MgZn2Cd3SeSTe4 (Cm)

This crystal was derived from Mg3Cd3S2Te4 (Cm; itself made from CdTe by substitution) by making a 1 + 1 superlattice of S and Se (001) planes ({101} on the underlying tetragonal axes), then replacing 66.7% of the Mg by Zn in an ordered pattern.

How was it computed?
r2SCAN: meta-GGA DFT (VASP), gave the structure
HSE06: hybrid DFT (VASP), at the r2SCAN geometry

Computing times, on virtual CPUs of a shared AMD EPYC server
Method | k-points | One run
r2SCAN (VASP) | 6×3×6 | 4.1 min on 12 CPUs
HSE06 (VASP) | 3×2×3 | 3.2 min on 16 CPUs
One run is the wall time to compute the 12-atom cell from scratch, at fixed geometry with those k-points, plus any analysis of its bands, orbitals and charges, which differs between methods.

Spin-orbit coupling is left out of the properties listed below, though the crystal holds Te. The formation energy's elemental references include the S8 molecule.

Where are the atoms?
The crystal is monoclinic (Cm). Its primitive cell in fractional coordinates:
a, b, c = 4.404, 8.713, 9.799 Å; α, β, γ = 102.85°, 102.99°, 90°
Mg 0.3172 0.1575 0.6343
Zn 0.6773 0.3481 0.3547
Zn 0.6774 0.8292 0.3548
Se 0.7442 0.1216 0.4884
S 0.7421 0.6214 0.4842
Cd 0.0047 0.0017 0.0094
Cd 0.0022 0.5017 0.0043
Cd 0.3169 0.6598 0.6338
Te 0.0988 0.7969 0.1977
Te 0.0988 0.3018 0.1975
Te 0.4093 0.4515 0.8185
Te 0.4112 0.9589 0.8224

What does the calculation predict?
Property | r2SCAN | HSE06
Band gap (eV) | 1.27 | 1.67
Formation energy (eV/atom) | −0.709 | n/a
Volume per atom (Å³) | 29.72 | n/a
Harmonic-mean electron mass (m_e) | 0.125 | n/a

In r2SCAN the gap is direct; the valence edge is mainly Te p; the conduction edge is mainly Cd s, Te s and Zn s. SG4 typically makes a semiconductor's gap 1.2 eV too narrow. SG4 in the program VASP disagrees on the band gap, giving 0.73 eV. PBEsol in the program VASP disagrees on the band gap, giving 0.73 eV.

What is known of its stability?
At 0 K, the machine-learned potential MACE-MPA-0 finds no imaginary vibration in a supercell of 24 atoms. Its r2SCAN energy of mixing from Mg3Cd3SeSTe4 and Zn3Cd3SeSTe4 in the Cm structure is +7 meV/atom.